Relaxed structures: Sn2SiGe3

One point defect at a time was put into Sn2SiGe3: Si vacancy (next to 4 Sn); Si-on-Sn antisite (site 1 of 4); Sn vacancy (site 2 of 4). The perfect cell has 36 atoms. Its lattice was held, and the atoms relaxed.

A neutral Si-on-Sn antisite (site 1 of 4) in Sn2SiGe3 (P3m1), 36-atom cell, relaxed in PBEsol (GPAW):
{"group": "P31m", "cell": {"a": 7.236, "c": 20.687}, "sites": [["Ge", "1a", 0, 0, 0.8625], ["Ge", "1a", 0, 0, 0.9819], ["Ge", "2b", "1/3", "2/3", 0.8663], ["Ge", "2b", "1/3", "2/3", 0.9866], ["Ge", "3c", 0, 0.6646, 0.6893], ["Ge", "3c", 0, 0.6697, 0.4804], ["Ge", "3c", 0, 0.6713, 0.0219], ["Ge", "3c", 0, 0.6879, 0.1422], ["Si", "1a", 0, 0, 0.1843], ["Si", "1a", 0, 0, 0.3005], ["Si", "1a", 0, 0, 0.5165], ["Si", "2b", "1/3", "2/3", 0.3103], ["Si", "2b", "1/3", "2/3", 0.5137], ["Sn", "1a", 0, 0, 0.6432], ["Sn", "2b", "1/3", "2/3", 0.1849], ["Sn", "2b", "1/3", "2/3", 0.6406], ["Sn", "3c", 0, 0.6641, 0.8172], ["Sn", "3c", 0, 0.6718, 0.3511]]}

A neutral Sn vacancy (site 2 of 4) in Sn2SiGe3 (P3m1), 36-atom cell, relaxed in PBEsol (GPAW):
35
Lattice="-6.2667 3.6181 0 6.2667 3.6181 0 0 0 -20.6871" pbc="T T T"
Ge -0.169 2.545 -20.422
Ge 1.887 6.105 -20.422
Ge 4.021 2.499 -20.269
Ge -0.092 2.503 -17.887
Ge 1.962 6.059 -17.887
Ge 4.097 2.456 -17.776
Sn 1.977 1.237 -16.844
Sn -2.175 1.283 -16.844
Sn -0.074 4.864 -16.775
Ge -2.11 1.224 -14.16
Ge 2.06 1.211 -14.16
Ge -0.016 4.83 -14.117
Sn -4.187 2.423 -13.118
Sn -0.017 2.41 -13.118
Sn 4.155 2.422 -13.132
Si -4.123 2.385 -10.458
Si 0.048 2.374 -10.458
Si -2.046 6.002 -10.466
Ge -4.12 4.793 -9.752
Ge 4.231 4.785 -9.752
Ge 0.052 4.791 -9.725
Si 0.176 4.719 -7.244
Sn -2.009 1.243 -7.038
Sn -4.173 4.732 -7.038
Si 0.086 2.58 -6.289
Si 1.984 5.867 -6.289
Sn -1.79 5.854 -5.972
Sn 0.184 2.768 -3.641
Sn 1.87 5.688 -3.641
Ge -1.631 5.763 -3.183
Ge 4.315 4.707 -2.863
Ge -4.01 4.759 -2.863
Ge -0.267 4.975 -0.716
Ge 1.95 1.299 -0.398
Ge 4.025 4.893 -0.398
